Relaxed structures: CdSnSTe

In CdSnSTe, every Sn atom was replaced by Ge or Pb. Each began in the structure of CdSnSTe, and the atoms and the lattice relaxed within its symmetry.

CdSnSTe (R3m), unstable to distortion according to a learned potential, relaxed in r2SCAN (VASP):
{"group": "R3m", "cell": {"a": 4.211, "c": 20.702}, "sites": [["Cd", "3a", 0, 0, 0.9845], ["S", "3a", 0, 0, 0.261], ["Sn", "3a", 0, 0, 0.5051], ["Te", "3a", 0, 0, 0.7493]]}

CdSnSTe (R3m), unstable to distortion according to a learned potential, relaxed in PBEsol (GPAW):
{"group": "R3m", "cell": {"a": 4.162, "c": 20.015}, "sites": [["Cd", "3a", 0, 0, 0.9883], ["S", "3a", 0, 0, 0.2572], ["Sn", "3a", 0, 0, 0.508], ["Te", "3a", 0, 0, 0.7466]]}

CdSnSTe (R3m), unstable to distortion according to a learned potential, relaxed in LDA (VASP):
{"group": "R3m", "cell": {"a": 4.141, "c": 19.839}, "sites": [["Cd", "3a", 0, 0, 0.9887], ["S", "3a", 0, 0, 0.2567], ["Sn", "3a", 0, 0, 0.5085], ["Te", "3a", 0, 0, 0.7461]]}

CdGeSTe (R3m), unstable to distortion according to a learned potential, relaxed in PBEsol (GPAW):
{"group": "R3m", "cell": {"a": 4.032, "c": 19.482}, "sites": [["Cd", "3a", 0, 0, 0.0151], ["Ge", "3a", 0, 0, 0.4937], ["S", "3a", 0, 0, 0.7461], ["Te", "3a", 0, 0, 0.2452]]}

CdPbSTe (R3m), relaxed in PBEsol (GPAW):
{"group": "R3m", "cell": {"a": 4.187, "c": 20.533}, "sites": [["Cd", "3a", 0, 0, 0.9896], ["Pb", "3a", 0, 0, 0.5076], ["S", "3a", 0, 0, 0.2598], ["Te", "3a", 0, 0, 0.743]]}

CdPbSTe (R3m), relaxed in LDA (VASP):
{"group": "R3m", "cell": {"a": 4.164, "c": 20.354}, "sites": [["Cd", "3a", 0, 0, 0.99], ["Pb", "3a", 0, 0, 0.5083], ["S", "3a", 0, 0, 0.2593], ["Te", "3a", 0, 0, 0.7425]]}

CdPbSTe (R3m), held on the lattice of CdSnSTe, relaxed in r2SCAN (VASP) (doubtful):
{"group": "R3m", "cell": {"a": 4.211, "c": 20.698}, "sites": [["Cd", "3a", 0, 0, 0.9898], ["Pb", "3a", 0, 0, 0.5074], ["S", "3a", 0, 0, 0.2593], ["Te", "3a", 0, 0, 0.7435]]}

CdPbSTe (R3m), held on the lattice of CdSnSTe, relaxed in PBEsol (GPAW):
{"group": "R3m", "cell": {"a": 4.162, "c": 20.015}, "sites": [["Cd", "3a", 0, 0, 0.9898], ["Pb", "3a", 0, 0, 0.5082], ["S", "3a", 0, 0, 0.2592], ["Te", "3a", 0, 0, 0.7428]]}
